MgLa4Ag2Zn (R-3m)

This crystal was built from MgSc4Ag2Zn (R-3m) by replacing Sc by La.

Structure relaxed by r2SCAN in our DFT code. Also run on that structure: PBEsol+SOC (VASP). Relaxed separately: the hybrid HSE06 (our DFT code) and PBEsol (our DFT code).

Computing times, on virtual CPUs of a shared AMD EPYC server
Method | k-points | One run
r2SCAN (our DFT code) | 9×9×9 | 2.7 min on 1 CPU
PBEsol (our DFT code) | 9×9×9 | 60 s on 2 CPUs
PBEsol+SOC (VASP) | 9×9×9 | not given
r2SCAN+D3(BJ) (our DFT code) | 9×9×9 | 95 s on 1 CPU
HSE06 (our DFT code) | 7×7×7 | 63 s on 12 CPUs
One run is the wall time to compute the 8-atom cell from scratch, at fixed geometry with those k-points, plus any analysis of its bands, orbitals and charges, which differs between methods.

HSE06 tends to make a metal's bands too wide and its moments too large, so a GGA is often nearer to measurement. The density of states is a broadened average over interpolated bands, and can be 20% or more from the value at the Fermi level itself.

The crystal is trigonal (R-3m). Its primitive cell in POSCAR format:
MgLa4Ag2Zn
1.0
2.7194 4.7102 0
-2.7194 4.7102 0
0 -3.1401 8.8475
Mg La Zn Ag
1 4 1 2
Direct
0 0 0
0.1335 0.1335 0.4005
0.8665 0.8665 0.5995
0.3826 0.3826 0.1477
0.6175 0.6175 0.8523
0.5 0.5 0.5
0.2612 0.2612 0.7835
0.7388 0.7388 0.2165

Property | r2SCAN | HSE06 | PBEsol | PBEsol+SOC
Formation energy (eV/atom) | −0.225 | −0.240 | −0.185 | n/a
Volume per atom (Å³) | 28.33 | 28.86 | 26.88 | n/a
Bulk modulus (GPa) | 47 | 44 | 50 | n/a
Density of states at E_F (states/eV per atom) | 1.05 | 0.93 | 1.13 | 1.19
Shear modulus (GPa) | 12 | 16 | 11 | n/a
Debye temperature from elasticity (K) | 155 | 177 | 142 | n/a
Highest phonon at Γ (cm⁻¹) | n/a | n/a | 197 | n/a

It has no band gap in r2SCAN, and the states at the Fermi level are mainly La d. It has none in HSE06 either.

At 0 K, PBEsol finds no imaginary vibration at the zone centre, though the machine-learned potential PET-OMat-S finds a vibration that is very soft or unstable.